Relaxed structures: YCl3

Sheets with different numbers of (001) layers were taken from layered YCl3, stacked as in the bulk. Each sheet stands free in vacuum, and its atoms and in-plane lattice relaxed.

A sheet of YCl3 (C2/m), 1 layer, relaxed in PBE+D3(BJ) (VASP):
8
Lattice="6.8372 -0.0129 0 -3.4074 5.9277 0 0 0 15.9969" pbc="T T F"
Cl 2.95 0.808 6.511
Cl -0.764 2.962 6.511
Cl 2.959 5.102 6.511
Y 5.13 0.977 7.998
Y -1.7 4.938 7.998
Cl 0.471 0.813 9.486
Cl 4.194 2.953 9.486
Cl 0.479 5.107 9.486

A sheet of YCl3 (C2/m), 2 layers, relaxed in PBE+D3(BJ) (VASP):
16
Lattice="6.827 -0.0055 0 -3.3958 5.9226 0 0 0 21.9277" pbc="T T F"
Cl 2.943 0.814 6.488
Cl -0.755 2.959 6.488
Cl 2.967 5.117 6.472
Y 5.125 0.982 7.972
Y -1.693 4.936 7.972
Cl 4.148 2.957 9.43
Cl 0.506 5.069 9.43
Cl 0.473 0.816 9.464
Cl 4.97 0.989 12.498
Cl 1.818 3.135 12.464
Cl -1.61 4.805 12.498
Y 3.993 2.963 13.955
Y 0.588 4.938 13.955
Cl 3.046 0.992 15.439
Cl -0.652 3.137 15.439
Cl 2.755 4.751 15.455
